Crystal record: Pt6PbSi2 (P-62m)

Pt6PbSi2 was modelled from Pt6GeSi2 (P-62m; itself made from Pt2Si by substitution) by replacing Ge by Pb.

The geometry is from PBEsol (VASP, 500 eV cutoff) under symmetry constraints. Values from the machine-learned potential PET-OMAD-S follow a separate relaxation.

Computing times, on virtual CPUs of a shared server
Method | k-points | One run
PBEsol (VASP) | 5×5×9 | 1.9 min on 1 CPU
r2SCAN (VASP) | 5×5×9 | 2.2 min on 2 CPUs
PET-OMAD-S | n/a | under 1 s on 1 CPU
One run is the wall time to compute the 9-atom cell from scratch, at fixed geometry with those k-points, plus any analysis of its bands, orbitals and charges, which differs between methods.

A machine-learned potential finds that this structure, once disturbed, distorts and gains at least 93 meV per atom. The density of states is a broadened average over interpolated bands, and can be 20% or more from the value at the Fermi level itself.

The crystal is hexagonal (P-62m). Its primitive cell in extended XYZ format, in Å:
9
Lattice="6.9282 0 0 -3.4641 6 0 0 0 3.4417" pbc="T T T"
Si 3.464 2 0
Si 0 4 0
Pb 0 0 1.721
Pt 4.277 0 1.721
Pt 1.326 2.296 1.721
Pt -2.138 3.704 1.721
Pt -1.096 1.899 0
Pt 2.368 4.101 0
Pt 2.192 0 0

Property | Method and value
Formation energy (eV/atom) | PBEsol gives −0.322, PET-OMAD-S gives −0.323
Volume per atom (Å³) | PBEsol gives 15.90, PET-OMAD-S gives 15.88
Density of states at E_F (states/eV per atom) | PBEsol gives 0.22

It has no band gap in PBEsol, and the states at the Fermi level are mainly Pt d.

At 0 K, PET-OMAD-S finds it unstable, with imaginary vibration at the zone centre (down to 94i cm⁻¹).